Relaxed structures: Mo6ScCo17

A second Sc atom was put on Co sites at different distances from the first, in Sc-doped MoCo3. All runs used one cell of 24 atoms, in which the atoms and the lattice relaxed.

Mo6ScCo17 (C2), relaxed in r2SCAN:
{"group": "C2", "cell": {"a": 9.677, "b": 8.797, "c": 6.563, "beta": 96.56}, "sites": [["Co", "2b", 0, 0.2476, 0.5], ["Co", "4c", 0.0773, 0.0025, 0.6604], ["Co", "4c", 0.0848, 0.6731, 0.1745], ["Co", "4c", 0.0857, 0.1652, 0.1739], ["Co", "4c", 0.087, 0.4997, 0.6618], ["Co", "4c", 0.1674, 0.7418, 0.8353], ["Co", "4c", 0.1685, 0.9245, 0.3347], ["Co", "4c", 0.2438, 0.9989, 0.0034], ["Co", "4c", 0.2461, 0.1637, 0.4907], ["Mo", "2a", 0, 0.917, 0], ["Mo", "2b", 0, 0.7489, 0.5], ["Mo", "4c", 0.1751, 0.2413, 0.8242], ["Mo", "4c", 0.1773, 0.4134, 0.3474], ["Sc", "2a", 0, 0.4382, 0]]}

Mo6ScCo17 (C2), relaxed in PBEsol:
{"group": "C2", "cell": {"a": 9.641, "b": 8.766, "c": 6.539, "beta": 96.53}, "sites": [["Co", "2b", 0, 0.2476, 0.5], ["Co", "4c", 0.0776, 0.0024, 0.6607], ["Co", "4c", 0.0845, 0.6728, 0.1739], ["Co", "4c", 0.0857, 0.1655, 0.1734], ["Co", "4c", 0.0867, 0.4996, 0.6619], ["Co", "4c", 0.167, 0.7419, 0.8354], ["Co", "4c", 0.1684, 0.9239, 0.3342], ["Co", "4c", 0.2442, 0.9988, 0.0033], ["Co", "4c", 0.2463, 0.1637, 0.4911], ["Mo", "2a", 0, 0.9171, 0], ["Mo", "2b", 0, 0.7492, 0.5], ["Mo", "4c", 0.1746, 0.242, 0.8245], ["Mo", "4c", 0.1769, 0.4136, 0.3465], ["Sc", "2a", 0, 0.4377, 0]]}

Mo3ScCo8 (P1), close pair, spin-polarized, relaxed in r2SCAN (doubtful):
24
Lattice="2.525 4.3727 -4.2168 2.7721 -4.5197 -4.2206 -5.2983 0.1415 -4.2194" pbc="T T T"
Co -1.259 -0.68 -9.578
Co 0.057 1.489 -9.646
Co 1.344 -0.805 -9.523
Co -1.359 -3.749 -7.381
Mo 2.712 -1.571 -7.384
Sc -0.182 -1.511 -7.39
Mo -2.869 -1.355 -7.388
Co 4.003 0.571 -7.438
Co -1.457 0.839 -7.382
Sc 1.216 0.906 -7.377
Co -2.813 3.069 -7.379
Mo -0.264 3.156 -7.377
Mo -2.546 1.421 -5.38
Mo 0.364 -3.129 -5.276
Co -4.002 -0.608 -5.274
Co 1.297 3.525 -5.308
Co 2.892 -3.033 -5.238
Co 1.365 -0.768 -5.244
Mo 2.792 1.349 -5.165
Co -0.041 1.424 -5.189
Co -1.265 -0.798 -5.12
Co 0.037 -1.327 -3.169
Co 1.232 0.756 -3.166
Co -1.27 0.761 -3.108

Mo3ScCo8 (P1), close pair, spin-polarized, relaxed in PBEsol:
24
Lattice="2.5344 4.3888 -4.1481 2.6201 -4.4468 -4.1563 -5.1615 0.0462 -4.1564" pbc="T T T"
Co 1.308 -0.773 -9.41
Co -1.281 -0.699 -9.408
Co 0.014 1.444 -9.415
Co -1.307 -3.722 -7.269
Mo 2.691 -1.563 -7.269
Sc -0.119 -1.468 -7.31
Co 3.929 0.645 -7.314
Co -1.408 0.803 -7.269
Co -2.642 3.023 -7.253
Mo -0.124 3.095 -7.295
Mo -2.75 -1.454 -7.242
Sc 1.205 0.825 -7.228
Mo -2.532 1.405 -5.317
Mo 0.195 -3.048 -5.195
Co 2.671 -2.995 -5.166
Co -3.946 -0.657 -5.195
Co 1.302 3.617 -5.215
Co 1.316 -0.761 -5.128
Co -1.252 -0.748 -5.122
Co -0.043 1.445 -5.13
Mo 2.671 1.43 -5.064
Co 0.029 -1.41 -3.12
Co -1.223 0.708 -3.068
Co 1.214 0.717 -3.128

Mo3ScCo8 (P-1), middle pair, relaxed in r2SCAN:
{"group": "P-1", "cell": {"a": 6.548, "b": 6.641, "c": 6.706, "alpha": 85.33, "beta": 84.76, "gamma": 84.3}, "sites": [["Co", "2i", 0.0755, 0.7552, 0.9139], ["Co", "2i", 0.0769, 0.2361, 0.4104], ["Co", "2i", 0.0859, 0.9199, 0.2377], ["Co", "2i", 0.2441, 0.077, 0.9256], ["Co", "2i", 0.245, 0.4098, 0.086], ["Co", "2i", 0.409, 0.0956, 0.2476], ["Co", "2i", 0.4103, 0.5892, 0.7671], ["Co", "2i", 0.4212, 0.2309, 0.5923], ["Mo", "2i", 0.0858, 0.4037, 0.7842], ["Mo", "2i", 0.2496, 0.9329, 0.5893], ["Mo", "2i", 0.4226, 0.7597, 0.0742], ["Sc", "2i", 0.2647, 0.5539, 0.4269]]}

Mo3ScCo8 (P-1), middle pair, relaxed in PBEsol:
{"group": "P-1", "cell": {"a": 6.523, "b": 6.61, "c": 6.676, "alpha": 85.33, "beta": 84.8, "gamma": 84.35}, "sites": [["Co", "2i", 0.076, 0.7551, 0.9142], ["Co", "2i", 0.0767, 0.2372, 0.4101], ["Co", "2i", 0.0859, 0.9193, 0.239], ["Co", "2i", 0.2443, 0.0773, 0.9256], ["Co", "2i", 0.2454, 0.4103, 0.0859], ["Co", "2i", 0.4096, 0.0951, 0.2488], ["Co", "2i", 0.4103, 0.5893, 0.767], ["Co", "2i", 0.4209, 0.2312, 0.5921], ["Mo", "2i", 0.0852, 0.4051, 0.7825], ["Mo", "2i", 0.2497, 0.9315, 0.5891], ["Mo", "2i", 0.4223, 0.7601, 0.0748], ["Sc", "2i", 0.2654, 0.5543, 0.4267]]}

Mo3ScCo8 (C2), far pair, spin-polarized, relaxed in r2SCAN (doubtful):
{"group": "C2", "cell": {"a": 10.036, "b": 8.755, "c": 6.936, "beta": 92.53}, "sites": [["Co", "2a", 0, 0.8832, 0], ["Co", "2b", 0, 0.0914, 0.5], ["Co", "4c", 0.0682, 0.8565, 0.6679], ["Co", "4c", 0.0739, 0.3343, 0.6547], ["Co", "4c", 0.09, 0.132, 0.1659], ["Co", "4c", 0.1043, 0.6684, 0.2095], ["Co", "4c", 0.1697, 0.4002, 0.313], ["Co", "4c", 0.2447, 0.1638, 0.4821], ["Co", "4c", 0.2457, 0.8639, 0.0152], ["Mo", "2a", 0, 0.3631, 0], ["Mo", "2b", 0, 0.583, 0.5], ["Mo", "4c", 0.1597, 0.0982, 0.8109], ["Mo", "4c", 0.1801, 0.9029, 0.365], ["Sc", "4c", 0.1479, 0.6194, 0.8571]]}

Mo3ScCo8 (C2), far pair, spin-polarized, relaxed in PBEsol:
{"group": "C2", "cell": {"a": 9.758, "b": 8.81, "c": 6.65, "beta": 95.86}, "sites": [["Co", "2a", 0, 0.903, 0], ["Co", "2b", 0, 0.0915, 0.5], ["Co", "4c", 0.0792, 0.8402, 0.6566], ["Co", "4c", 0.0795, 0.3307, 0.6575], ["Co", "4c", 0.0802, 0.1614, 0.1712], ["Co", "4c", 0.0927, 0.6632, 0.1852], ["Co", "4c", 0.1665, 0.4081, 0.3306], ["Co", "4c", 0.2441, 0.3464, 0.9893], ["Co", "4c", 0.2441, 0.1637, 0.5], ["Mo", "2a", 0, 0.3955, 0], ["Mo", "2b", 0, 0.5733, 0.5], ["Mo", "4c", 0.1566, 0.0777, 0.8179], ["Mo", "4c", 0.1638, 0.9104, 0.3402], ["Sc", "4c", 0.1639, 0.6165, 0.8444]]}
